PtNiAl2 (I-4m2)

The starting structure is a calculated one from the Alexandria database (agm003169280).

We optimised the atoms and lattice with plane-wave r2SCAN in our DFT code, keeping the symmetry. For comparison we relaxed it with PBEsol (our DFT code).

Computing times, on virtual CPUs of a shared AMD EPYC server
Method | k-points | One run
r2SCAN (our DFT code) | 11×11×11 | 44 s on 1 CPU
PBEsol (our DFT code) | 11×11×11 | 33 s on 1 CPU
r2SCAN+rVV10 (our DFT code) | 11×11×11 | 23 s on 1 CPU
MS-PBEl (VASP) | 11×11×11 | not given
HSE06 (our DFT code) | 9×9×9 | 40 s on 4 CPUs
RPA@r2SCAN (VASP) | n/a | not given
PBEsol+DMFT (w2dynamics) | 18×18×18 | not given
One run is the wall time to compute the 4-atom cell from scratch, at fixed geometry with those k-points, plus any analysis of its bands, orbitals and charges, which differs between methods. The RPA's time for a cell covers about twenty starts of its program, on the primitive cell and several k-meshes, which count as one run. DMFT's k-points and times are for primitive cells, which can have fewer atoms, and one run covers its bands and all the iterations of its loop.

The properties listed below are for a state with no moment on Ni. The plasma energy is the unscreened one, from the bands' slopes on the Fermi surface, which was sampled on a fine grid of its own, and not on the k-mesh. It is not the plasmon's energy, which is shifted by transitions between bands. Among metals that have been measured, Drude fits to optical data mostly come within 10% of such values for simple and noble metals. They are up to about 40% lower for transition metals and their compounds, and lower still for strongly correlated ones. The mean over directions is a root mean square. Spin-orbit coupling can matter with Pt: in tests on metals with 5d elements, it lowered the plasma energy by 5% typically and 17% at most. The resistivity is only the part that phonons cause in a perfect, ordered crystal, by the Boltzmann equation with harmonic phonons and no thermal expansion. In tests, half of 74 compounds measured 1.1 to 2 times r2SCAN's value, or 1.2 to 2.1 times PBEsol's, in part from their defects. A quarter measured more, carbides often several times as much, and a few about a third less than was computed. Spin-orbit coupling is left out, and can matter with Pt: in tests with Ta, W, Re, Ir and Pt, leaving it out put the resistivity 4 to 36% low. The mean over directions is the inverse of the mean conductivity, and is near a polycrystal's value.

The crystal is tetragonal (I-4m2). Its primitive cell in fractional coordinates:
a, b, c = 3.615, 3.615, 4.782 Å; α, β, γ = 112.21°, 67.79°, 90°
Al 0.5 0.5 0
Al 0.75 0.75 0.5
Ni 0 0 0
Pt 0.25 0.25 0.5

Method | Formation energy (eV/atom) | Volume per atom (Å³) | Resistivity from phonons at 300 K (mean over directions), in μΩ cm | Drude plasma energy (mean over directions), in eV
r2SCAN | −0.808 | 13.20 | 10.57 | 5.64
PBEsol | −0.783 | 13.14 | 10.64 | 5.53

It has no band gap in r2SCAN. It has none in HSE06 either. Local-orbital vdW-DF in the program SIESTA disagrees on the volume per atom, giving 14.13 Å³. The force field EAM has no result, as it relaxes the crystal to another structure. Dynamical mean-field theory (PBEsol+DMFT in w2dynamics; U = 8.5 eV and J = 0.93 eV on Ni d) describes the paramagnet at 600 K. Such results depend on U and J. The paramagnet is a Fermi liquid. It has a mass enhancement of 1.1 and no large unscreened d moment.

At 0 K, r2SCAN finds no imaginary vibration in a supercell of 256 atoms, though the machine-learned potential SevenNet-l3i5 finds almost no stiffness against one strain. The RPA's numerical error is about 5 meV per atom in a crystal with a clear gap and 15 in one without, or at times three times that, so it doesn't resolve smaller differences. Its formation energies count from magnetic elements whose own energies can be 0.1 to 0.2 eV per atom off. In RPA@r2SCAN (VASP), at the r2SCAN geometry, this crystal's formation energy from the elements is −0.765 eV/atom.